Relaxed structures: H4NiO2F2

In H4NiO2F2, every Ni atom was replaced by Co, Zn or Cd. Each began in the structure of H4NiO2F2, and the atoms and the lattice relaxed within its symmetry.

H4NiO2F2 (C2/m), spin-polarized, relaxed in BEEF-vdW (VASP):
{"group": "C2/m", "cell": {"a": 6.707, "b": 7.781, "c": 3.152, "beta": 104.25}, "sites": [["F", "4i", 0.2101, 0, 0.6021], ["H", "8j", 0.107, 0.3351, 0.1767], ["Ni", "2a", 0, 0, 0], ["O", "4g", 0, 0.262, 0]]}

H4NiO2F2 (C2/m), spin-polarized, relaxed in vdW-DF (SIESTA):
{"group": "C2/m", "cell": {"a": 6.559, "b": 7.812, "c": 3.137, "beta": 102.72}, "sites": [["F", "4i", 0.2161, 0, 0.5926], ["H", "8j", 0.1071, 0.3367, 0.1822], ["Ni", "2a", 0, 0, 0], ["O", "4g", 0, 0.2621, 0]]}

H4CoO2F2 (C2/m), spin-polarized, relaxed in rev-vdW-DF2 (VASP):
{"group": "C2/m", "cell": {"a": 6.542, "b": 7.495, "c": 3.134, "beta": 102.87}, "sites": [["Co", "2a", 0, 0, 0], ["F", "4i", 0.2226, 0, 0.6101], ["H", "8j", 0.1115, 0.341, 0.1745], ["O", "4g", 0, 0.2633, 0]]}

H4CoO2F2 (C2/m), spin-polarized, relaxed in BEEF-vdW (VASP):
{"group": "C2/m", "cell": {"a": 7.046, "b": 7.703, "c": 3.202, "beta": 107.44}, "sites": [["Co", "2a", 0, 0, 0], ["F", "4i", 0.211, 0, 0.6405], ["H", "8j", 0.1115, 0.339, 0.1536], ["O", "4g", 0, 0.2642, 0]]}

H4CoO2F2 (C2/m), spin-polarized, relaxed in vdW-DF (SIESTA):
{"group": "C2/m", "cell": {"a": 6.835, "b": 7.734, "c": 3.181, "beta": 104.94}, "sites": [["Co", "2a", 0, 0, 0], ["F", "4i", 0.2177, 0, 0.6225], ["H", "8j", 0.1109, 0.3401, 0.1634], ["O", "4g", 0, 0.2637, 0]]}

H4ZnO2F2 (C2/m), relaxed in r2SCAN+rVV10 (VASP):
{"group": "C2/m", "cell": {"a": 6.253, "b": 7.525, "c": 3.11, "beta": 101.13}, "sites": [["F", "4i", 0.2263, 0, 0.5744], ["H", "8j", 0.1054, 0.3408, 0.1919], ["O", "4g", 0, 0.2649, 0], ["Zn", "2a", 0, 0, 0]]}

H4ZnO2F2 (C2/m), relaxed in rev-vdW-DF2 (VASP):
{"group": "C2/m", "cell": {"a": 6.46, "b": 7.562, "c": 3.176, "beta": 103.15}, "sites": [["F", "4i", 0.2238, 0, 0.5887], ["H", "8j", 0.1082, 0.3408, 0.1879], ["O", "4g", 0, 0.2644, 0], ["Zn", "2a", 0, 0, 0]]}

H4ZnO2F2 (C2/m), relaxed in BEEF-vdW (VASP):
{"group": "C2/m", "cell": {"a": 6.803, "b": 7.813, "c": 3.222, "beta": 105.36}, "sites": [["F", "4i", 0.213, 0, 0.6024], ["H", "8j", 0.1063, 0.3378, 0.176], ["O", "4g", 0, 0.2645, 0], ["Zn", "2a", 0, 0, 0]]}

H4ZnO2F2 (C2/m), relaxed in vdW-DF (SIESTA):
{"group": "C2/m", "cell": {"a": 6.596, "b": 7.879, "c": 3.202, "beta": 103.34}, "sites": [["F", "4i", 0.2175, 0, 0.5925], ["H", "8j", 0.106, 0.3399, 0.1821], ["O", "4g", 0, 0.2654, 0], ["Zn", "2a", 0, 0, 0]]}

H4CdO2F2 (C2/m), relaxed in r2SCAN+rVV10 (VASP):
{"group": "C2/m", "cell": {"a": 6.394, "b": 7.953, "c": 3.42, "beta": 102.04}, "sites": [["Cd", "2a", 0, 0, 0], ["F", "4i", 0.239, 0, 0.5862], ["H", "8j", 0.0991, 0.3511, 0.1852], ["O", "4g", 0, 0.2787, 0]]}

H4CdO2F2 (C2/m), relaxed in rev-vdW-DF2 (VASP):
{"group": "C2/m", "cell": {"a": 6.656, "b": 8.02, "c": 3.474, "beta": 104.44}, "sites": [["Cd", "2a", 0, 0, 0], ["F", "4i", 0.2341, 0, 0.6046], ["H", "8j", 0.1036, 0.3498, 0.1793], ["O", "4g", 0, 0.2771, 0]]}

H4CdO2F2 (C2/m), relaxed in BEEF-vdW (VASP):
{"group": "C2/m", "cell": {"a": 7.031, "b": 8.301, "c": 3.532, "beta": 106.85}, "sites": [["Cd", "2a", 0, 0, 0], ["F", "4i", 0.2226, 0, 0.6215], ["H", "8j", 0.1029, 0.3468, 0.1659], ["O", "4g", 0, 0.277, 0]]}

H4CdO2F2 (C2/m), relaxed in vdW-DF (SIESTA):
{"group": "C2/m", "cell": {"a": 6.766, "b": 8.303, "c": 3.501, "beta": 104.8}, "sites": [["Cd", "2a", 0, 0, 0], ["F", "4i", 0.2303, 0, 0.6077], ["H", "8j", 0.1022, 0.348, 0.1748], ["O", "4g", 0, 0.2764, 0]]}

H4CdO2F2 (C2/m), held on the lattice of H4NiO2F2, relaxed in r2SCAN+rVV10 (VASP):
{"group": "C2/m", "cell": {"a": 6.174, "b": 7.543, "c": 3.036, "beta": 100.11}, "sites": [["Cd", "2a", 0, 0, 0], ["F", "4i", 0.2318, 0.5, 0.4414], ["H", "8j", 0.0973, 0.3536, 0.211], ["O", "4g", 0, 0.2772, 0]]}

H4CdO2F2 (C2/m), held on the lattice of H4NiO2F2, relaxed in rev-vdW-DF2 (VASP):
{"group": "C2/m", "cell": {"a": 6.34, "b": 7.589, "c": 3.084, "beta": 101.76}, "sites": [["Cd", "2a", 0, 0, 0], ["F", "4i", 0.2355, 0.5, 0.4294], ["H", "8j", 0.1005, 0.3528, 0.2087], ["O", "4g", 0, 0.276, 0]]}

H4CdO2F2 (C2/m), held on the lattice of H4NiO2F2, relaxed in BEEF-vdW (VASP):
{"group": "C2/m", "cell": {"a": 6.711, "b": 7.779, "c": 3.153, "beta": 104.3}, "sites": [["Cd", "2a", 0, 0, 0], ["F", "4i", 0.2489, 0, 0.5998], ["H", "8j", 0.1023, 0.3514, 0.1899], ["O", "4g", 0, 0.2773, 0]]}

H4CdO2F2 (C2/m), held on the lattice of H4NiO2F2, relaxed in vdW-DF (SIESTA):
{"group": "C2/m", "cell": {"a": 6.559, "b": 7.811, "c": 3.138, "beta": 102.71}, "sites": [["Cd", "2a", 0, 0, 0], ["F", "4i", 0.2448, 0.5, 0.4137], ["H", "8j", 0.1007, 0.3516, 0.1984], ["O", "4g", 0, 0.2762, 0]]}
